Computed properties of NaRhS2 (P-3m1)

The starting structure is a calculated one from the Alexandria database (agm002166214).

How was it computed?
Our DFT code relaxed the cell in r2SCAN, with our DFT code's soft PAW datasets, plane waves to 500 eV, Gaussian smearing of 0.1 eV. A copy was also relaxed with the hybrid HSE06 (our DFT code) and PBEsol (our DFT code).

Computing times, on virtual CPUs of a shared AMD EPYC server
Method | k-points | One run
r2SCAN (our DFT code) | 12×12×6 | 26 s on 1 CPU
PBEsol (our DFT code) | 12×12×6 | 19 s on 1 CPU
revTPSS (VASP) | 12×12×6 | not given
r2SCAN-L (VASP) | 12×12×6 | not given
r2SCAN+SOC (VASP) | 12×12×6 | not given
HSE06 (our DFT code) | 11×11×6 | 29 s on 4 CPUs
LC-ωPBE (VASP) | 5×5×3 | not given
RPA@r2SCAN (VASP) | n/a | not given
PBEsol+DMFT (w2dynamics) | 16×16×8 | not given
One run is the wall time to compute the 4-atom cell from scratch, at fixed geometry with those k-points, plus any analysis of its bands, orbitals and charges, which differs between methods. Semilocal runs correct the energies, forces and stresses of LC-ωPBE (VASP) for a coarse k-mesh, and a single run's time leaves them out. The RPA's time for a cell covers about twenty starts of its program, on the primitive cell and several k-meshes, which count as one run. DMFT's k-points and times are for primitive cells, which can have fewer atoms, and one run covers its bands and all the iterations of its loop.

The formation energy's elemental references include the S8 molecule.

Where are the atoms?
{"space_group": "P-3m1 (No. 164)", "abc_angstrom": [3.6, 3.6, 6.336], "angles": [90, 90, 120], "sites": [["Na", "1a", 0, 0, 0], ["S", "2d", 0.3333, 0.6667, 0.3104], ["Rh", "1b", 0, 0, 0.5]]}

What does the calculation predict?
Band gap (eV): r2SCAN gives 1.22, HSE06 gives 2.12, PBEsol gives 0.84
Formation energy (eV/atom): r2SCAN gives −0.960, HSE06 gives −0.985, PBEsol gives −0.829
Volume per atom (Å³): r2SCAN gives 17.78, HSE06 gives 17.69, PBEsol gives 17.54
Bulk modulus (GPa): r2SCAN gives 75, HSE06 gives 76, PBEsol gives 74
Harmonic-mean electron mass (m_e): r2SCAN gives 0.402, HSE06 gives 0.386, PBEsol gives 0.355
Harmonic-mean hole mass (m_e): r2SCAN gives 1.35, HSE06 gives 1.54, PBEsol gives 1.29

In r2SCAN the gap is indirect; the valence edge is mainly Rh d and S p. LC-ωPBE typically makes a semiconductor's gap 4.5 eV too wide. The hybrid LC-ωPBE in the program VASP disagrees on the band gap, giving 7.10 eV. Dynamical mean-field theory (PBEsol+DMFT in w2dynamics; U = 4.5 eV and J = 0.67 eV on Rh d; a static U of 3 eV on S p) describes the paramagnet at 600 K. Such results depend on U and J, and a gap is typically 0.6 eV off. The paramagnet is an insulator, whose states are 47% Rh d just below the gap and 48% just above. It has a gap of about 1.4 eV and no large unscreened d moment.

What is known of its stability?
At 0 K, PBEsol finds no imaginary vibration at the zone centre. The RPA's numerical error is about 5 meV per atom in a crystal with a clear gap and 15 in one without (40 in a magnetic metal), or at times three times that, so it doesn't resolve smaller differences. In RPA@r2SCAN (VASP), at the r2SCAN geometry, this crystal's formation energy from the elements is −0.966 eV/atom.